Orthorhombic CuPtAl2 from first principles

CuPtAl2 was built from IrPtAl2 (Cmmm) by replacing Ir by Cu.

We optimised the atoms and lattice with plane-wave r2SCAN in our DFT code, keeping the symmetry. For comparison we relaxed it with the hybrid HSE06 (our DFT code).

Computing times, on virtual CPUs of a shared AMD EPYC server
Method | k-points | One run
r2SCAN (our DFT code) | 8×8×12 | 30 s on 1 CPU
r2SCAN+SOC (our DFT code) | 8×8×12 | 52 s on 1 CPU
HSE06 (our DFT code) | 7×7×10 | 42 s on 2 CPUs
HSEsol (our DFT code) | 7×7×10 | 37 s on 2 CPUs
One run is the wall time to compute the 4-atom cell from scratch, at fixed geometry with those k-points, plus any analysis of its bands, orbitals and charges, which differs between methods.

The cell's proportions changed by 33% as it relaxed. To within 0.02 Å, the relaxed crystal has the higher symmetry P4/mmm. In a test of crystals so near a higher symmetry, about one in twenty had stopped over 1 meV per atom short of its minimum. The plasma energy is the unscreened one, from the bands' slopes on the Fermi surface, which was sampled on a fine grid of its own, and not on the k-mesh. It is not the plasmon's energy, which is shifted by transitions between bands. Among metals that have been measured, Drude fits to optical data mostly come within 10% of such values for simple and noble metals. They are up to about 40% lower for transition metals and their compounds, and lower still for strongly correlated ones. The mean over directions is a root mean square. Spin-orbit coupling can matter with Pt: in tests on metals with 5d elements, it lowered the plasma energy by 5% typically and 17% at most. The product ρλ of resistivity and mean free path follows from the Fermi surface alone, which was sampled on a fine grid of its own, and not on the k-mesh. It assumes one mean free path λ for all electrons, and gives neither ρ nor λ by itself. The smaller it is, the less resistivity a thin film's or wire's surfaces add. As a guide to real films it is rough: among metals that have been measured, fits to resistivity against thickness match it for some, and are larger for most, at times tenfold. The mean over directions is a harmonic one. Spin-orbit coupling can matter with Pt: in tests on W and Pt, it raised ρλ by 10 to 25%. HSE06 tends to make a metal's bands too wide and its moments too large, so a GGA is often nearer to measurement.

The crystal is orthorhombic (Cmmm). Its primitive cell in JSON:
{"lattice_angstrom": [[2.8984, -2.898, 0.0], [2.8984, 2.898, 0.0], [0.0, 0.0, 3.271]], "species": ["Al", "Al", "Cu", "Pt"], "fractional": [[0.0, 0.5, 0.5], [0.5, 0.0, 0.5], [0.0, 0.0, 0.0], [0.5, 0.5, 0.0]]}

Property | r2SCAN | HSE06
Formation energy (eV/atom) | −0.649 | −0.707
Volume per atom (Å³) | 13.74 | 13.82
Drude plasma energy (mean over directions), in eV | 7.53 | n/a
Resistivity times mean free path, ρλ (mean over directions), in 10⁻¹⁶ Ω m² | 9.8 | n/a

It has no band gap in r2SCAN. It has none in HSE06 or HSEsol either.

At 0 K, PBEsol in our DFT code finds an imaginary vibration in a supercell of 180 atoms, which may only come from too few k-points, though N12 in the program VASP finds no imaginary vibration at the zone centre.